HfTi2FeOs2Al6 (Imm2)

This crystal was modelled from TiRuAl2 (F-43m) by replacing 33.3% of the Ti by Hf in an ordered pattern, then replacing Ru by Os, then replacing 33.3% of the Os by Fe in an ordered pattern.

Method
We optimised the atoms and lattice with plane-wave r2SCAN in our DFT code, keeping the symmetry. We then ran the hybrid HSE06 (VASP) on the result. For comparison we relaxed it with PBEsol (our DFT code).

Computing times, on virtual CPUs of a shared AMD EPYC server
Method | k-points | One run
r2SCAN (our DFT code) | 6×6×6 | 1.8 min on 1 CPU
r2SCAN (VASP) | 6×6×6 | not given
PBEsol (our DFT code) | 6×6×6 | 69 s on 1 CPU
LAK (VASP) | 6×6×6 | not given
TASK (GPAW) | 6×6×6 | not given
HSE06 (VASP) | 3×3×3 | not given
HISS (our DFT code) | 4×4×4 | 91 s on 2 CPUs
One run is the wall time to compute the 12-atom cell from scratch, at fixed geometry with those k-points, plus any analysis of its bands, orbitals and charges, which differs between methods. Semilocal runs correct the energies, forces and stresses of HISS (our DFT code) for a coarse k-mesh, and a single run's time leaves them out.

The properties listed below are for a state with no moment on Fe. Spin-orbit coupling is left out of the properties listed below, though the crystal holds Os.

Structure
{"space_group": "Imm2 (No. 44)", "abc_angstrom": [4.333, 13.044, 6.132], "angles": [90, 90, 90], "sites": [["Al", "2a", 0, 0, 0.5086], ["Al", "4d", 0, 0.3397, 0.4932], ["Al", "2b", 0.5, 0, 0.2636], ["Al", "4d", 0, 0.1786, 0.7449], ["Hf", "2a", 0, 0, 0.9856], ["Ti", "4d", 0, 0.3377, 0.009], ["Fe", "2b", 0, 0.5, 0.2366], ["Os", "4d", 0, 0.1698, 0.2556]]}

Properties
Property | r2SCAN | HSE06 | PBEsol
Band gap (eV) | 0.46 | 0.66 | 0.30
Formation energy (eV/atom) | −0.467 | n/a | −0.448
Volume per atom (Å³) | 14.44 | n/a | 14.31
Bulk modulus (GPa) | n/a | n/a | 175

In r2SCAN the gap is nearly direct in this ordered cell; the conduction edge is mainly Al s and Ti d.

Stability
At 0 K, r2SCAN finds no imaginary vibration at the zone centre, though the machine-learned potential MACE-MPA-0 finds it unstable, with imaginary vibration in a supercell of 48 atoms (down to 30i cm⁻¹). Its r2SCAN energy of mixing from HfTi2Os3Al6 and HfTi2Fe3Al6 in the Imm2 structure is −8 meV/atom.